Relaxed structures: TiTe2

A second layer was laid on a sheet of TiTe2, in different stackings. The atoms and the in-plane lattice relaxed, and the threefold axis kept the layers from sliding.

A sheet of TiTe2, relaxed in PBE+D3(BJ) (GPAW):
3
Lattice="3.6669 0 0 -1.8335 3.1757 0 0 0 16.4613" pbc="T T F"
Te 1.833 1.059 6.464
Ti 0 0 8.231
Te 0 2.117 9.997

A sheet of TiTe2, two layers, parallel, Te over Te, relaxed in PBE+D3(BJ) (GPAW):
6
Lattice="3.6656 0 0 -1.8328 3.1745 0 0 0 23.7656" pbc="T T F"
Te 1.833 1.058 6.474
Ti 0 0 8.246
Te 0 2.116 9.998
Te 0 2.116 13.767
Ti 1.833 1.058 15.52
Te 0 0 17.292

A sheet of TiTe2, two layers, parallel, Te over Ti, relaxed in PBE+D3(BJ) (GPAW):
6
Lattice="3.6607 0 0 -1.8304 3.1703 0 0 0 23.0656" pbc="T T F"
Te 1.83 1.057 6.384
Ti 0 0 8.156
Te 0 2.114 9.914
Te 0 0 13.151
Ti 0 2.114 14.91
Te 1.83 1.057 16.682

A sheet of TiTe2, two layers, parallel, Te over a deeper Te, relaxed in PBE+D3(BJ) (GPAW):
6
Lattice="3.6733 0 0 -1.8367 3.1812 0 0 0 23.0656" pbc="T T F"
Te 1.837 1.06 6.545
Ti 0 0 8.316
Te 0 2.121 10.054
Te 1.837 1.06 13.012
Ti 0 0 14.75
Te 0 2.121 16.52

A sheet of TiTe2, two layers, turned 180°, Te over a deeper Te, relaxed in PBE+D3(BJ) (GPAW):
6
Lattice="3.6636 0 0 -1.8318 3.1727 0 0 0 23.0656" pbc="T T F"
Te 1.832 1.058 6.448
Ti 0 0 8.224
Te 0 2.115 9.973
Te 1.832 1.058 13.09
Ti 0 2.115 14.847
Te 0 0 16.616
